Cd2HgZnSTe3 (Amm2)

This crystal was derived from Cd3ZnSTe3 (Amm2; itself made from CdTe by substitution) by replacing 33.3% of the Cd by Hg in an ordered pattern.

The geometry is from r2SCAN (our DFT code, 500 eV cutoff) under symmetry constraints. Values from the hybrid HSE06 (our DFT code) and PBEsol (our DFT code) follow a separate relaxation.

Computing times, on virtual CPUs of a shared AMD EPYC server
Method | k-points | One run
r2SCAN (our DFT code) | 6×4×4 | 72 s on 1 CPU
PBEsol (our DFT code) | 6×4×4 | 40 s on 1 CPU
TASK (VASP) | 6×4×4 | not given
r2SCAN+SOC (our DFT code) | 6×4×4 | 2.4 min on 4 CPUs
HISS (our DFT code) | 4×2×2 | 97 s on 1 CPU
HSE06 (our DFT code) | 4×2×2 | 93 s on 1 CPU
One run is the wall time to compute the 8-atom cell from scratch, at fixed geometry with those k-points, plus any analysis of its bands, orbitals and charges, which differs between methods. Semilocal runs correct the energies, forces and stresses of HISS (our DFT code) and HSE06 (our DFT code) for a coarse k-mesh, and a single run's time leaves them out.

Spin-orbit coupling is left out of the properties listed below, though the crystal holds Hg and Te. The formation energy's elemental references include the S8 molecule. The HSE06 k-mesh is coarse, which can put its gap about 0.1 eV off.

Property | r2SCAN | HSE06 | PBEsol
Band gap (eV) | 0.19 | 0.61 | 0.00
Formation energy (eV/atom) | −0.466 | −0.506 | −0.326
Volume per atom (Å³) | 30.98 | 31.15 | 30.14
Bulk modulus (GPa) | n/a | n/a | 45
Harmonic-mean electron mass (m_e) | n/a | 0.101 | n/a
Harmonic-mean hole mass (m_e) | n/a | 0.18 | n/a

The r2SCAN gap is so narrow that the bands may be crossed or inverted. The hybrid HISS in our DFT code disagrees on the band gap, giving 0.92 eV. TASK in the program VASP disagrees on the band gap, giving 0.91 eV.

At 0 K, r2SCAN finds no imaginary vibration at the zone centre. Its r2SCAN energy of mixing from Cd3ZnSTe3 and Hg3ZnSTe3 in the Amm2 structure is −7 meV/atom.

data_Cd2HgZnSTe3
_symmetry_space_group_name_H-M 'Amm2'
_symmetry_Int_Tables_number 38
_cell_length_a 4.415
_cell_length_b 8.954
_cell_length_c 12.541
_cell_angle_alpha 90
_cell_angle_beta 90
_cell_angle_gamma 90
loop_
_atom_site_label
_atom_site_fract_x
_atom_site_fract_y
_atom_site_fract_z
S1 0.5 0 0.1137
Zn1 0 0 0.0131
Hg1 0 0 0.4972
Cd1 0.5 0.228 0.2418
Te1 0 0.2634 0.3806
Te2 0.5 0 0.6311